Relaxed structures: TaSe2

In TaSe2, every Ta atom was replaced by V or Nb. Each began in the structure of TaSe2, and the atoms and the lattice relaxed within its symmetry.

TaSe2 (P63/mmc), relaxed in PBE+D3(BJ) (VASP):
{"group": "P6_3/mmc", "cell": {"a": 3.425, "c": 12.695}, "sites": [["Se", "4f", "1/3", "2/3", 0.6175], ["Ta", "2c", "1/3", "2/3", 0.25]]}

VSe2 (P63/mmc), spin-polarized, relaxed in PBE+D3(BJ) (VASP):
{"group": "P6_3/mmc", "cell": {"a": 3.294, "c": 12.252}, "sites": [["Se", "4f", "1/3", "2/3", 0.6203], ["V", "2c", "1/3", "2/3", 0.25]]}

VSe2 (P63/mmc), spin-polarized, relaxed in LDA (GPAW):
{"group": "P6_3/mmc", "cell": {"a": 3.247, "c": 12.152}, "sites": [["Se", "4f", "1/3", "2/3", 0.6209], ["V", "2c", "1/3", "2/3", 0.25]]}

NbSe2 (P63/mmc), relaxed in PBE+D3(BJ) (VASP):
{"group": "P6_3/mmc", "cell": {"a": 3.424, "c": 12.578}, "sites": [["Nb", "2c", "1/3", "2/3", 0.25], ["Se", "4f", "1/3", "2/3", 0.6164]]}

VSe2 (P63/mmc), held on the lattice of TaSe2, spin-polarized, relaxed in PBE+D3(BJ) (VASP):
{"group": "P6_3/mmc", "cell": {"a": 3.425, "c": 12.696}, "sites": [["Se", "4f", "1/3", "2/3", 0.6265], ["V", "2c", "1/3", "2/3", 0.25]]}
